Cu9In2Ge (I4/mmm)

Cu9In2Ge was built from Cu9Zn2Ge (P4/mmm) by replacing Zn by In, then rearranging the In and Ge atoms into a pattern of space group I4/mmm.

The geometry is from r2SCAN (our DFT code, 500 eV cutoff) under symmetry constraints. Single-point runs followed with the hybrid HSE06 (our DFT code). Values from PBEsol (our DFT code) and the machine-learned potential PET-OMat-S follow a separate relaxation.

Computing times, on virtual CPUs of a shared AMD EPYC server
Method | k-points | One run
r2SCAN (our DFT code) | 6×6×6 | 3.9 min on 2 CPUs
r2SCAN (VASP) | 6×6×6 | not given
PBEsol (our DFT code) | 6×6×6 | 90 s on 2 CPUs
r2SCAN+SOC (our DFT code) | 6×6×6 | 1.7 min on 8 CPUs
HSE06 (our DFT code) | 6×6×6 | 3.1 min on 16 CPUs
PET-OMat-S | n/a | under 1 s on 1 CPU
One run is the wall time to compute the 24-atom cell from scratch, at fixed geometry with those k-points, plus any analysis of its bands, orbitals and charges, which differs between methods.

HSE06 tends to make a metal's bands too wide and its moments too large, so a GGA is often nearer to measurement. The density of states is a broadened average over interpolated bands, and can be 20% or more from the value at the Fermi level itself.

Tetragonal, I4/mmm (No. 139), with a = 5.337 Å, c = 22.492 Å
Cu 8g (0, 1/2, 0.1687), 16m (0.244, 0.244, 0.0863), 4c (0, 1/2, 0), 8f (1/4, 1/4, 1/4)
In 2b (0, 0, 1/2), 2a (0, 0, 0), 4e (0, 0, 0.3337)
Ge 4e (0, 0, 0.1692)

At 0 K, PBEsol finds no imaginary vibration at the zone centre. In r2SCAN another ordering, of space group P4/mmm, lies 11 meV/atom lower.

Method | Formation energy (eV/atom) | Volume per atom (Å³) | Bulk modulus (GPa) | Density of states within 0.4 eV of E_F (states/eV per atom)
r2SCAN | 0.037 | 13.35 | n/a | 0.27
HSE06 | n/a | n/a | n/a | 0.21
PBEsol | 0.020 | 13.16 | 136 | 0.28
PET-OMat-S | 0.038 | 13.81 | 111 | n/a

It has no band gap in r2SCAN. It has none in HSE06 either. With 8×8×8 k-points in place of 6×6×6, r2SCAN gives a density of states within 0.4 eV of E_F of 0.30 states/eV per atom.